Relaxed structures from a DFT study of interstitial P in Si (Fd-3m)

They can include metastable forms and reference structures, such as a clean host or a free molecule. Learned potentials proposed many of the starting structures, and made any amorphous part.

A periodic cell (PSi54, charge -3), relaxed in r2SCAN:
55
Lattice="8.1665 -8.1665 0 8.1665 0 8.1665 0 -8.1665 8.1665" pbc="T T T"
Si 7.487 -6.119 2.024
Si 4.763 -3.402 2.038
Si 2.041 -0.682 2.032
Si 8.848 -10.212 3.418
Si 6.129 -7.482 3.412
Si 3.402 -4.769 3.407
Si 10.23 -6.1 4.743
Si 7.487 -8.846 4.769
Si 4.755 -6.135 4.759
Si 2.036 -3.418 4.76
Si 7.483 -3.403 4.758
Si 4.76 -0.686 4.761
Si 6.12 -10.203 6.132
Si 11.56 -10.215 6.128
Si 8.865 -7.466 6.107
Si 6.122 -4.772 6.126
Si 8.846 -12.933 6.155
Si 3.406 -7.485 6.158
Si 7.483 -11.573 7.444
Si 4.758 -8.851 7.455
Si 10.196 -8.848 7.481
Si 2.042 -6.132 7.471
Si 7.487 -6.142 7.48
Si 12.938 -6.124 7.482
Si 4.758 -3.406 7.465
Si 10.207 -3.398 7.491
Si 7.463 -0.706 7.509
Si 8.844 -15.654 8.84
Si 6.13 -12.918 8.847
Si 11.561 -12.937 8.771
Si 8.785 -10.193 8.841
Si 6.141 -7.548 8.844
Si 11.574 -7.483 8.85
Si 3.411 -10.202 8.853
Si 14.266 -10.236 8.877
Si 8.847 -4.768 8.858
Si 10.127 -11.546 10.178
Si 7.49 -8.85 10.222
Si 12.922 -8.823 10.208
Si 4.778 -6.21 10.176
Si 10.212 -6.127 10.212
Si 7.506 -3.421 10.216
P 12.254 -12.23 10.901
Si 11.577 -15.671 11.573
Si 14.385 -12.957 11.617
Si 8.827 -12.915 11.567
Si 6.119 -10.213 11.568
Si 11.548 -10.098 11.609
Si 8.847 -7.499 11.554
Si 10.186 -8.788 12.945
Si 7.552 -6.157 12.933
Si 12.936 -11.578 13.01
Si 14.304 -15.658 14.299
Si 11.571 -12.931 14.321
Si 8.842 -10.196 14.306

A periodic cell (PSi54, charge -3, net moment 2 μB), relaxed in r2SCAN:
55
Lattice="8.1665 -8.1665 0 8.1665 0 8.1665 0 -8.1665 8.1665" pbc="T T T"
Si 7.487 -6.125 2.03
Si 4.766 -3.403 2.034
Si 2.04 -0.682 2.031
Si 8.85 -10.206 3.415
Si 6.129 -7.482 3.414
Si 3.399 -4.768 3.411
Si 10.233 -6.1 4.735
Si 7.491 -8.84 4.772
Si 4.761 -6.134 4.761
Si 2.035 -3.407 4.759
Si 7.471 -3.407 4.766
Si 4.761 -0.694 4.766
Si 8.834 -12.928 6.136
Si 11.558 -10.213 6.139
Si 3.406 -7.504 6.134
Si 8.875 -7.459 6.115
Si 6.119 -4.775 6.142
Si 6.132 -10.198 6.161
Si 2.033 -6.138 7.442
Si 7.498 -11.577 7.469
Si 4.757 -8.835 7.472
Si 10.2 -8.834 7.473
Si 7.498 -6.134 7.475
Si 12.942 -6.124 7.473
Si 4.752 -3.413 7.464
Si 10.211 -3.395 7.474
Si 7.453 -0.713 7.503
Si 8.843 -15.66 8.837
Si 11.546 -12.95 8.781
Si 8.81 -10.18 8.843
Si 6.15 -7.521 8.847
Si 11.572 -7.474 8.844
Si 8.858 -4.764 8.848
Si 6.132 -12.928 8.851
Si 3.404 -10.202 8.851
Si 14.261 -10.239 8.885
Si 10.115 -11.564 10.175
Si 7.487 -8.846 10.21
Si 12.928 -8.817 10.202
Si 4.77 -6.215 10.183
Si 10.207 -6.128 10.203
Si 7.512 -3.41 10.209
P 12.257 -12.231 10.899
Si 11.57 -15.677 11.579
Si 8.822 -12.927 11.575
Si 14.399 -12.945 11.617
Si 6.124 -10.211 11.577
Si 11.559 -10.095 11.607
Si 8.844 -7.498 11.564
Si 10.17 -8.816 12.937
Si 7.528 -6.168 12.935
Si 12.949 -11.56 12.999
Si 14.299 -15.671 14.307
Si 11.577 -12.926 14.319
Si 8.829 -10.205 14.309

A periodic cell (PSi54, charge -1), relaxed in r2SCAN with forces of up to 0.25 eV/Å left:
55
Lattice="8.1665 -8.1665 0 8.1665 0 8.1665 0 -8.1665 8.1665" pbc="T T T"
Si 4.746 -3.428 1.945
Si 7.479 -6.098 2.041
Si 2.07 -0.649 2.052
Si 8.841 -10.204 3.378
Si 6.125 -7.474 3.397
Si 3.404 -4.758 3.36
Si 4.813 -0.795 4.649
Si 7.495 -8.835 4.749
Si 4.752 -6.109 4.741
Si 2.053 -3.393 4.731
Si 7.451 -3.38 4.724
Si 10.226 -6.085 4.776
Si 8.859 -12.943 6.101
Si 6.119 -10.198 6.108
Si 11.601 -10.202 6.101
Si 3.391 -7.473 6.111
Si 8.855 -7.461 6.112
Si 6.114 -4.749 6.112
Si 7.492 -11.572 7.438
Si 10.235 -8.829 7.442
Si 4.755 -8.838 7.463
Si 2.043 -6.113 7.485
Si 7.478 -6.112 7.466
Si 4.755 -3.401 7.483
Si 10.059 -3.263 7.457
Si 7.48 -0.69 7.624
Si 12.675 -5.867 7.658
Si 6.149 -12.912 8.828
Si 3.367 -10.187 8.818
Si 8.864 -10.203 8.801
Si 6.118 -7.479 8.83
Si 8.816 -4.729 8.834
Si 8.866 -15.623 8.886
Si 11.573 -12.93 8.865
Si 14.257 -10.238 8.902
Si 11.557 -7.493 8.854
Si 10.222 -6.103 10.135
Si 10.198 -11.557 10.201
Si 7.494 -8.853 10.157
Si 12.912 -8.831 10.217
Si 4.764 -6.133 10.209
Si 7.435 -3.447 10.251
Si 6.108 -10.291 11.44
Si 8.922 -7.473 11.454
Si 11.602 -15.642 11.625
Si 8.831 -12.911 11.581
Si 11.554 -10.191 11.577
Si 14.258 -12.992 11.663
Si 7.616 -6.173 12.835
Si 12.892 -11.563 12.949
Si 10.19 -8.817 12.896
P 13.071 -14.653 13.838
Si 6.595 -7.946 13.933
Si 11.41 -12.759 14.332
Si 8.733 -10.099 14.255

A periodic cell (PSi54, charge +1), relaxed in r2SCAN:
55
Lattice="8.1665 -8.1665 0 8.1665 0 8.1665 0 -8.1665 8.1665" pbc="T T T"
Si 7.498 -6.121 2.032
Si 4.767 -3.392 2.033
Si 2.009 -0.717 1.999
Si 8.835 -10.221 3.4
Si 6.133 -7.471 3.395
Si 3.416 -4.756 3.396
Si 7.488 -8.839 4.738
Si 4.772 -6.116 4.746
Si 10.111 -6.101 4.745
Si 2.051 -3.398 4.739
Si 4.782 -0.778 4.744
Si 7.491 -3.395 4.757
Si 8.868 -12.914 6.119
Si 6.142 -10.188 6.12
Si 11.573 -10.235 6.128
Si 3.416 -7.469 6.12
Si 8.817 -7.481 6.124
Si 6.129 -4.76 6.109
Si 10.25 -8.801 7.439
Si 7.528 -11.528 7.458
Si 4.774 -8.833 7.465
Si 2.054 -6.112 7.468
Si 7.479 -6.111 7.468
Si 4.777 -3.409 7.467
Si 10.16 -3.371 7.518
Si 7.523 -0.734 7.519
Si 12.943 -6.112 7.589
Si 8.859 -15.632 8.83
Si 11.576 -12.919 8.829
Si 3.425 -10.198 8.827
Si 8.897 -10.158 8.812
Si 6.137 -7.481 8.828
Si 6.191 -12.863 8.862
Si 14.278 -10.224 8.855
Si 11.564 -7.492 8.886
Si 8.831 -4.776 8.856
Si 10.241 -11.528 10.168
Si 7.529 -8.814 10.169
Si 12.947 -8.839 10.206
Si 4.787 -6.102 10.158
Si 10.215 -6.109 10.207
Si 7.466 -3.42 10.207
Si 11.579 -15.644 11.463
Si 8.832 -12.849 11.509
Si 6.202 -10.223 11.507
Si 14.28 -12.944 11.579
Si 11.575 -10.181 11.561
Si 8.874 -7.481 11.565
Si 12.955 -11.52 12.894
Si 10.226 -8.83 12.925
Si 7.534 -6.104 12.899
P 12.26 -14.961 13.624
Si 14.411 -15.653 14.271
Si 11.581 -12.812 14.269
Si 8.864 -10.197 14.273

A periodic cell (PSi54, charge -2, net moment 1 μB), relaxed in r2SCAN:
55
Lattice="8.1665 -8.1665 0 8.1665 0 8.1665 0 -8.1665 8.1665" pbc="T T T"
Si 7.486 -6.122 2.027
Si 4.763 -3.405 2.034
Si 2.041 -0.684 2.032
Si 8.85 -10.209 3.417
Si 6.129 -7.48 3.412
Si 3.401 -4.767 3.41
Si 10.234 -6.097 4.743
Si 7.488 -8.843 4.766
Si 4.754 -6.136 4.76
Si 2.033 -3.416 4.76
Si 7.476 -3.408 4.764
Si 4.757 -0.692 4.766
Si 8.838 -12.931 6.142
Si 11.558 -10.217 6.13
Si 3.404 -7.499 6.14
Si 8.869 -7.464 6.107
Si 6.116 -4.775 6.129
Si 6.132 -10.194 6.152
Si 7.492 -11.576 7.459
Si 4.757 -8.839 7.467
Si 10.201 -8.84 7.479
Si 2.032 -6.141 7.451
Si 7.494 -6.133 7.479
Si 12.941 -6.121 7.481
Si 4.749 -3.415 7.468
Si 10.212 -3.395 7.487
Si 7.46 -0.709 7.511
Si 8.845 -15.657 8.842
Si 6.132 -12.92 8.848
Si 11.546 -12.947 8.785
Si 8.796 -10.18 8.838
Si 6.151 -7.529 8.843
Si 11.576 -7.477 8.844
Si 3.411 -10.2 8.851
Si 14.262 -10.24 8.878
Si 8.853 -4.762 8.852
Si 10.119 -11.558 10.177
Si 7.484 -8.848 10.214
Si 12.927 -8.816 10.202
Si 4.771 -6.215 10.189
Si 10.211 -6.126 10.208
Si 7.511 -3.414 10.213
P 12.259 -12.229 10.9
Si 11.572 -15.678 11.579
Si 8.823 -12.921 11.571
Si 14.397 -12.948 11.618
Si 6.12 -10.213 11.57
Si 11.558 -10.093 11.6
Si 8.849 -7.497 11.561
Si 10.171 -8.807 12.942
Si 7.54 -6.17 12.938
Si 12.95 -11.566 12.999
Si 14.299 -15.666 14.302
Si 11.58 -12.923 14.318
Si 8.834 -10.205 14.306

A periodic cell (PSi54, charge -2, net moment 3 μB), relaxed in r2SCAN:
55
Lattice="8.1665 -8.1665 0 8.1665 0 8.1665 0 -8.1665 8.1665" pbc="T T T"
Si 7.486 -6.126 2.035
Si 4.766 -3.402 2.039
Si 2.04 -0.682 2.035
Si 8.85 -10.207 3.41
Si 6.128 -7.482 3.411
Si 3.4 -4.769 3.407
Si 10.233 -6.102 4.733
Si 7.498 -8.834 4.768
Si 4.764 -6.13 4.764
Si 2.038 -3.405 4.762
Si 7.475 -3.403 4.762
Si 4.765 -0.691 4.761
Si 8.84 -12.931 6.134
Si 6.14 -10.192 6.148
Si 11.563 -10.207 6.131
Si 3.405 -7.493 6.136
Si 8.877 -7.456 6.116
Si 6.126 -4.771 6.135
Si 7.491 -11.572 7.475
Si 4.761 -8.844 7.476
Si 10.207 -8.832 7.47
Si 2.026 -6.144 7.458
Si 7.5 -6.128 7.473
Si 12.936 -6.13 7.482
Si 4.765 -3.401 7.455
Si 10.205 -3.4 7.481
Si 7.452 -0.715 7.502
Si 8.835 -15.665 8.843
Si 6.128 -12.931 8.849
Si 11.561 -12.942 8.763
Si 3.402 -10.207 8.849
Si 8.817 -10.175 8.834
Si 6.157 -7.521 8.834
Si 14.262 -10.237 8.884
Si 11.567 -7.478 8.851
Si 8.856 -4.768 8.852
Si 10.116 -11.553 10.188
Si 7.49 -8.847 10.211
Si 12.927 -8.822 10.206
Si 4.78 -6.216 10.183
Si 10.206 -6.13 10.206
Si 7.51 -3.409 10.208
P 12.257 -12.235 10.895
Si 11.572 -15.674 11.575
Si 14.393 -12.955 11.598
Si 8.824 -12.928 11.576
Si 6.126 -10.209 11.575
Si 11.547 -10.102 11.599
Si 8.84 -7.495 11.566
Si 7.519 -6.168 12.947
Si 12.934 -11.567 13.016
Si 10.169 -8.814 12.95
Si 14.291 -15.672 14.31
Si 11.564 -12.937 14.326
Si 8.829 -10.21 14.309

A periodic cell (PSi54, net moment 1 μB), relaxed in r2SCAN with forces of up to 0.21 eV/Å left:
55
Lattice="8.1665 -8.1665 0 8.1665 0 8.1665 0 -8.1665 8.1665" pbc="T T T"
Si 7.483 -6.105 2.047
Si 4.737 -3.419 1.955
Si 2.073 -0.649 2.062
Si 8.841 -10.196 3.384
Si 6.115 -7.473 3.393
Si 3.397 -4.763 3.359
Si 4.794 -0.813 4.647
Si 7.481 -8.835 4.742
Si 4.747 -6.11 4.738
Si 2.04 -3.401 4.723
Si 7.452 -3.382 4.738
Si 10.207 -6.087 4.774
Si 8.851 -12.941 6.111
Si 6.112 -10.194 6.107
Si 11.581 -10.215 6.109
Si 3.389 -7.47 6.108
Si 8.839 -7.467 6.109
Si 6.106 -4.753 6.109
Si 7.486 -11.562 7.44
Si 10.212 -8.838 7.44
Si 4.751 -8.832 7.458
Si 2.044 -6.113 7.48
Si 7.469 -6.112 7.461
Si 4.75 -3.408 7.481
Si 10.079 -3.272 7.464
Si 12.675 -5.848 7.688
Si 7.514 -0.711 7.652
Si 6.161 -12.898 8.844
Si 3.374 -10.178 8.819
Si 8.854 -10.205 8.809
Si 6.113 -7.477 8.824
Si 11.54 -7.506 8.846
Si 8.814 -4.735 8.822
Si 8.881 -15.612 8.893
Si 11.564 -12.929 8.862
Si 14.247 -10.242 8.894
Si 10.205 -6.104 10.138
Si 10.195 -11.557 10.198
Si 7.482 -8.851 10.153
Si 12.911 -8.835 10.211
Si 4.765 -6.127 10.204
Si 7.458 -3.425 10.231
Si 6.112 -10.286 11.447
Si 8.896 -7.478 11.464
Si 11.601 -15.633 11.618
Si 8.834 -12.906 11.581
Si 14.269 -12.948 11.607
Si 11.54 -10.188 11.575
Si 7.589 -6.146 12.834
Si 12.894 -11.551 12.933
Si 10.18 -8.814 12.906
P 13.221 -14.64 13.863
Si 6.639 -8.02 13.927
Si 11.418 -12.768 14.324
Si 8.752 -10.118 14.265

A periodic cell (PSi54, charge -1), relaxed in r2SCAN with forces of up to 0.23 eV/Å left:
55
Lattice="8.1665 -8.1665 0 8.1665 0 8.1665 0 -8.1665 8.1665" pbc="T T T"
Si 7.489 -6.14 2.041
Si 4.781 -3.423 2.049
Si 2.02 -0.708 2.041
Si 8.827 -10.243 3.408
Si 6.133 -7.521 3.404
Si 3.397 -4.777 3.403
Si 4.778 -6.139 4.738
Si 7.476 -8.881 4.777
Si 10.185 -6.176 4.784
Si 2.022 -3.435 4.766
Si 7.53 -3.397 4.751
Si 4.746 -0.707 4.772
Si 8.811 -12.977 6.103
Si 6.117 -10.247 6.141
Si 11.556 -10.246 6.132
Si 3.451 -7.499 6.126
Si 6.147 -4.772 6.11
Si 8.831 -7.531 6.164
Si 2.015 -6.211 7.414
Si 7.508 -11.592 7.48
Si 4.757 -8.886 7.486
Si 10.197 -8.899 7.505
Si 7.459 -6.157 7.5
Si 12.883 -6.171 7.524
Si 4.75 -3.455 7.472
Si 10.181 -3.43 7.53
Si 7.414 -0.71 7.527
Si 11.542 -13.072 8.745
Si 8.825 -15.686 8.845
Si 6.123 -12.955 8.84
Si 14.286 -10.251 8.833
Si 3.399 -10.238 8.868
Si 8.863 -10.25 8.893
Si 6.094 -7.523 8.871
Si 11.537 -7.547 8.901
Si 8.822 -4.801 8.879
Si 10.243 -11.75 10.101
Si 7.496 -8.863 10.228
Si 12.998 -8.89 10.166
Si 4.722 -6.163 10.187
Si 10.185 -6.149 10.238
Si 7.452 -3.433 10.216
Si 11.839 -10.527 11.293
P 9.931 -9.528 11.398
Si 11.548 -15.686 11.579
Si 8.876 -12.969 11.573
Si 14.188 -12.912 11.565
Si 6.13 -10.213 11.583
Si 8.733 -7.382 11.599
Si 7.353 -6.067 12.909
Si 12.895 -11.621 12.99
Si 9.846 -8.541 13.304
Si 14.252 -15.665 14.31
Si 11.519 -12.974 14.338
Si 8.765 -10.236 14.425

A periodic cell (PSi128, charge -1), relaxed in r2SCAN with forces of up to 0.18 eV/Å left:
129
Lattice="10.8887 -10.8887 0 10.8887 0 10.8887 0 -10.8887 10.8887" pbc="T T T"
Si 10.21 -8.851 2.043
Si 7.478 -6.118 2.031
Si 4.753 -3.391 2.037
Si 2.042 -0.676 2.047
Si 11.568 -12.928 3.407
Si 8.851 -10.206 3.41
Si 6.118 -7.478 3.404
Si 3.394 -4.757 3.401
Si 10.205 -6.127 4.746
Si 7.473 -3.46 4.691
Si 10.212 -11.565 4.772
Si 7.482 -8.843 4.761
Si 12.93 -8.842 4.758
Si 4.76 -6.117 4.764
Si 2.042 -3.398 4.773
Si 4.773 -0.669 4.751
Si 11.563 -15.656 6.121
Si 8.85 -12.935 6.123
Si 14.305 -12.921 6.119
Si 6.123 -10.21 6.119
Si 11.58 -10.206 6.126
Si 3.399 -7.485 6.117
Si 8.848 -7.483 6.118
Si 6.125 -4.761 6.116
Si 7.549 -0.813 7.36
Si 10.217 -14.287 7.488
Si 7.486 -11.571 7.48
Si 12.951 -11.559 7.488
Si 4.762 -8.846 7.478
Si 10.211 -8.844 7.481
Si 15.677 -8.832 7.503
Si 2.05 -6.114 7.483
Si 7.487 -6.122 7.479
Si 12.924 -6.124 7.471
Si 4.785 -3.385 7.487
Si 10.206 -3.412 7.461
Si 11.592 -18.381 8.835
Si 8.848 -15.644 8.841
Si 14.308 -15.643 8.833
Si 6.121 -12.932 8.84
Si 11.584 -12.923 8.839
Si 17.058 -12.914 8.829
Si 3.404 -10.211 8.838
Si 8.848 -10.207 8.839
Si 14.31 -10.189 8.843
Si 6.124 -7.483 8.839
Si 11.571 -7.482 8.844
Si 8.849 -4.762 8.838
Si 10.217 -17.016 10.179
Si 7.481 -14.291 10.203
Si 12.946 -14.286 10.197
Si 4.764 -11.569 10.203
Si 10.212 -11.57 10.199
Si 15.704 -11.531 10.19
Si 2.049 -8.85 10.204
Si 7.486 -8.845 10.2
Si 12.934 -8.843 10.204
Si 4.767 -6.121 10.203
Si 10.204 -6.125 10.203
Si 15.533 -6.012 10.216
Si 7.485 -3.406 10.201
Si 12.893 -3.374 10.199
Si 10.252 -0.728 10.258
Si 18.037 -8.528 10.569
Si 11.582 -15.66 11.544
Si 14.325 -12.914 11.532
Si 11.579 -21.09 11.574
Si 14.3 -18.379 11.563
Si 8.886 -18.327 11.605
Si 17.019 -15.654 11.567
Si 6.103 -15.637 11.563
Si 3.39 -12.923 11.56
Si 8.847 -12.931 11.559
Si 19.716 -12.936 11.58
Si 6.125 -10.205 11.563
Si 11.573 -10.207 11.56
Si 8.843 -7.484 11.569
Si 14.261 -7.462 11.578
Si 11.551 -4.751 11.567
Si 16.934 -10.198 11.697
Si 12.935 -17.017 12.92
Si 10.211 -14.307 12.904
Si 15.654 -14.286 12.918
Si 7.487 -11.57 12.921
Si 12.945 -11.578 12.903
Si 4.77 -8.845 12.933
Si 10.208 -8.85 12.924
Si 7.482 -6.127 12.937
Si 12.901 -6.113 12.941
Si 10.194 -3.401 12.945
Si 18.374 -11.565 12.951
Si 15.587 -8.828 12.983
Si 14.292 -21.094 14.288
Si 11.573 -18.377 14.283
Si 17.023 -18.383 14.304
Si 8.841 -15.674 14.253
Si 14.301 -15.656 14.28
Si 19.733 -15.663 14.308
Si 6.118 -12.929 14.277
Si 11.581 -12.943 14.254
Si 17.015 -12.938 14.294
Si 8.847 -10.21 14.285
Si 14.269 -10.211 14.294
Si 11.546 -7.479 14.3
Si 12.933 -14.297 15.637
Si 10.223 -11.59 15.614
Si 15.647 -11.568 15.645
Si 12.947 -8.841 15.617
Si 15.651 -17.019 15.656
Si 18.367 -14.298 15.66
Si 7.485 -8.868 15.664
Si 10.179 -6.147 15.689
Si 8.86 -13.035 16.891
Si 11.634 -10.223 16.929
Si 17.028 -21.115 17.027
Si 14.29 -18.385 17.017
Si 11.569 -15.658 16.999
Si 17.019 -15.665 17.023
Si 14.293 -12.936 17.006
Si 19.716 -18.418 17.068
Si 10.345 -8.87 18.286
Si 18.361 -17.016 18.415
Si 15.647 -14.294 18.368
Si 12.933 -11.57 18.361
Si 9.228 -10.541 19.403
P 18.241 -20.361 19.534
Si 14.218 -15.59 19.72
Si 11.559 -12.929 19.722
Si 16.888 -18.228 19.788

A periodic cell (PSi128, charge +1), relaxed in r2SCAN:
129
Lattice="10.8887 -10.8887 0 10.8887 0 10.8887 0 -10.8887 10.8887" pbc="T T T"
Si 4.758 -3.404 2.047
Si 2.039 -0.685 2.048
Si 10.214 -8.856 2.055
Si 7.479 -6.119 2.054
Si 11.567 -12.934 3.407
Si 8.844 -10.207 3.412
Si 6.126 -7.488 3.412
Si 3.4 -4.766 3.406
Si 4.714 -0.728 4.731
Si 10.213 -11.565 4.763
Si 12.916 -8.856 4.755
Si 7.486 -8.847 4.772
Si 4.768 -6.12 4.764
Si 10.208 -6.126 4.764
Si 2.035 -3.41 4.766
Si 7.479 -3.415 4.755
Si 11.563 -15.658 6.125
Si 8.852 -12.924 6.123
Si 14.275 -12.946 6.142
Si 6.123 -10.209 6.128
Si 11.563 -10.206 6.13
Si 3.409 -7.482 6.124
Si 8.848 -7.484 6.127
Si 6.127 -4.769 6.13
Si 10.215 -14.284 7.48
Si 7.49 -11.567 7.484
Si 12.911 -11.577 7.488
Si 4.766 -8.843 7.485
Si 10.202 -8.847 7.49
Si 15.535 -8.841 7.477
Si 2.049 -6.119 7.48
Si 7.486 -6.13 7.49
Si 12.92 -6.116 7.493
Si 4.755 -3.423 7.488
Si 10.217 -3.414 7.494
Si 7.494 -0.796 7.477
P 17.699 -9.521 8.181
Si 11.593 -18.364 8.849
Si 8.858 -15.628 8.849
Si 6.127 -12.922 8.846
Si 3.411 -10.206 8.846
Si 11.564 -7.487 8.847
Si 8.845 -4.768 8.847
Si 14.286 -15.658 8.853
Si 17.001 -12.974 8.862
Si 11.564 -12.934 8.853
Si 8.846 -10.21 8.851
Si 14.247 -10.221 8.864
Si 6.123 -7.487 8.851
Si 10.227 -16.995 10.192
Si 7.485 -14.283 10.207
Si 12.938 -14.283 10.209
Si 4.764 -11.57 10.21
Si 10.205 -11.571 10.211
Si 15.668 -11.555 10.196
Si 2.051 -8.847 10.206
Si 7.489 -8.844 10.208
Si 12.908 -8.847 10.219
Si 4.762 -6.128 10.211
Si 10.209 -6.123 10.207
Si 7.485 -3.424 10.22
Si 12.93 -3.404 10.219
Si 18.381 -8.842 10.332
Si 15.604 -6.091 10.26
Si 10.242 -0.728 10.262
Si 11.583 -21.086 11.579
Si 14.29 -18.374 11.572
Si 8.899 -18.325 11.602
Si 17.008 -15.66 11.577
Si 6.134 -15.639 11.579
Si 11.578 -15.642 11.567
Si 3.404 -12.927 11.573
Si 8.847 -12.932 11.572
Si 14.303 -12.917 11.557
Si 19.721 -12.949 11.588
Si 6.127 -10.207 11.563
Si 11.562 -10.214 11.577
Si 16.997 -10.223 11.62
Si 8.849 -7.484 11.567
Si 14.273 -7.501 11.588
Si 11.566 -4.767 11.573
Si 12.933 -17.008 12.928
Si 10.213 -14.289 12.929
Si 15.654 -14.282 12.923
Si 7.486 -11.567 12.924
Si 12.939 -11.569 12.925
Si 4.768 -8.846 12.923
Si 10.212 -8.841 12.927
Si 7.492 -6.121 12.928
Si 12.923 -6.126 12.94
Si 10.208 -3.412 12.94
Si 18.376 -11.579 12.953
Si 15.643 -8.845 12.955
Si 14.286 -21.086 14.279
Si 11.572 -18.367 14.287
Si 17.012 -18.365 14.274
Si 19.738 -15.66 14.3
Si 8.855 -15.65 14.288
Si 14.293 -15.641 14.282
Si 6.133 -12.935 14.281
Si 11.579 -12.928 14.283
Si 17.01 -12.935 14.3
Si 8.856 -10.21 14.274
Si 14.286 -10.212 14.301
Si 11.562 -7.484 14.299
Si 15.667 -16.993 15.636
Si 18.383 -14.284 15.65
Si 10.228 -11.554 15.637
Si 7.501 -8.833 15.611
Si 12.937 -8.838 15.65
Si 12.935 -14.287 15.651
Si 15.652 -11.57 15.658
Si 10.197 -6.137 15.666
Si 17.006 -21.104 16.901
Si 19.722 -18.386 17.029
Si 14.256 -18.325 16.962
Si 11.572 -15.65 17.005
Si 17.014 -15.629 17.005
Si 8.897 -12.965 16.964
Si 14.292 -12.93 17.017
Si 11.592 -10.208 17.005
Si 18.391 -16.963 18.361
Si 15.656 -14.284 18.378
Si 12.937 -11.567 18.378
Si 10.257 -8.83 18.36
Si 19.857 -21.105 19.737
Si 17.005 -18.254 19.737
Si 14.284 -15.64 19.73
Si 11.581 -12.937 19.731

A periodic cell (PSi128, net moment 1 μB), relaxed in r2SCAN with forces of up to 0.11 eV/Å left:
129
Lattice="10.8887 -10.8887 0 10.8887 0 10.8887 0 -10.8887 10.8887" pbc="T T T"
Si 10.202 -8.846 2.054
Si 7.47 -6.101 2.052
Si 4.747 -3.378 2.056
Si 2.051 -0.678 2.066
Si 11.567 -12.931 3.414
Si 8.845 -10.207 3.414
Si 6.117 -7.479 3.404
Si 3.394 -4.758 3.407
Si 7.474 -3.446 4.701
Si 10.208 -11.569 4.773
Si 7.478 -8.841 4.763
Si 12.932 -8.845 4.767
Si 4.756 -6.121 4.767
Si 10.202 -6.123 4.754
Si 2.04 -3.403 4.777
Si 4.777 -0.665 4.786
Si 11.56 -15.658 6.127
Si 8.842 -12.931 6.127
Si 14.295 -12.923 6.128
Si 6.121 -10.209 6.12
Si 11.569 -10.203 6.128
Si 3.4 -7.493 6.115
Si 8.846 -7.484 6.119
Si 6.13 -4.766 6.114
Si 7.531 -0.823 7.363
Si 10.202 -14.294 7.489
Si 7.48 -11.568 7.485
Si 12.932 -11.564 7.488
Si 4.762 -8.847 7.481
Si 10.204 -8.843 7.486
Si 15.647 -8.816 7.516
Si 2.033 -6.138 7.481
Si 7.484 -6.127 7.482
Si 12.919 -6.118 7.481
Si 4.777 -3.397 7.479
Si 10.213 -3.412 7.479
Si 11.568 -18.409 8.845
Si 14.297 -15.658 8.833
Si 8.83 -15.646 8.849
Si 6.12 -12.93 8.845
Si 11.567 -12.928 8.844
Si 17.046 -12.931 8.845
Si 3.404 -10.212 8.841
Si 8.844 -10.207 8.843
Si 6.123 -7.487 8.844
Si 11.568 -7.483 8.845
Si 8.85 -4.769 8.841
Si 14.283 -10.191 8.85
Si 10.198 -17.026 10.186
Si 7.477 -14.285 10.216
Si 12.935 -14.297 10.191
Si 4.763 -11.568 10.207
Si 10.205 -11.567 10.206
Si 15.665 -11.558 10.185
Si 2.053 -8.853 10.211
Si 7.484 -8.847 10.205
Si 12.922 -8.838 10.217
Si 4.764 -6.126 10.206
Si 10.206 -6.126 10.208
Si 7.491 -3.417 10.21
Si 12.914 -3.388 10.211
Si 15.514 -5.987 10.251
Si 10.295 -0.77 10.319
Si 18.075 -8.55 10.469
Si 11.573 -15.667 11.544
Si 14.306 -12.934 11.544
Si 11.593 -21.08 11.601
Si 14.298 -18.377 11.573
Si 8.858 -18.324 11.621
Si 17.015 -15.66 11.574
Si 6.101 -15.621 11.584
Si 19.715 -12.955 11.602
Si 3.392 -12.919 11.567
Si 8.845 -12.927 11.568
Si 6.122 -10.206 11.567
Si 11.565 -10.208 11.568
Si 16.96 -10.219 11.625
Si 8.844 -7.486 11.568
Si 14.259 -7.463 11.585
Si 11.557 -4.756 11.568
Si 12.928 -17.017 12.925
Si 10.212 -14.306 12.905
Si 15.653 -14.291 12.924
Si 7.484 -11.565 12.929
Si 12.943 -11.575 12.905
Si 18.372 -11.563 12.944
Si 4.768 -8.848 12.939
Si 10.204 -8.847 12.93
Si 15.625 -8.832 12.944
Si 7.486 -6.132 12.939
Si 12.903 -6.112 12.945
Si 10.203 -3.415 12.954
Si 14.301 -21.095 14.307
Si 11.571 -18.374 14.295
Si 17.018 -18.381 14.305
Si 8.849 -15.662 14.265
Si 14.293 -15.656 14.285
Si 19.731 -15.663 14.307
Si 6.117 -12.915 14.293
Si 11.583 -12.947 14.254
Si 17.011 -12.934 14.294
Si 8.848 -10.21 14.289
Si 14.298 -10.214 14.267
Si 11.552 -7.48 14.295
Si 12.931 -14.294 15.641
Si 10.227 -11.59 15.611
Si 15.649 -11.565 15.644
Si 12.971 -8.838 15.59
Si 15.651 -17.013 15.655
Si 18.37 -14.293 15.656
Si 7.492 -8.855 15.666
Si 10.189 -6.139 15.675
Si 8.872 -13.03 16.903
Si 11.665 -10.234 16.905
Si 14.284 -18.37 17.017
Si 11.568 -15.655 17.001
Si 17.007 -15.647 17.017
Si 14.292 -12.932 17.001
Si 17.033 -21.086 17.058
Si 19.722 -18.395 17.057
Si 10.345 -8.892 18.252
Si 18.341 -17.009 18.404
Si 15.644 -14.282 18.37
Si 12.937 -11.575 18.366
P 18.688 -20.071 19.383
Si 9.338 -10.701 19.377
Si 14.227 -15.59 19.718
Si 11.584 -12.946 19.738
Si 16.834 -18.195 19.803
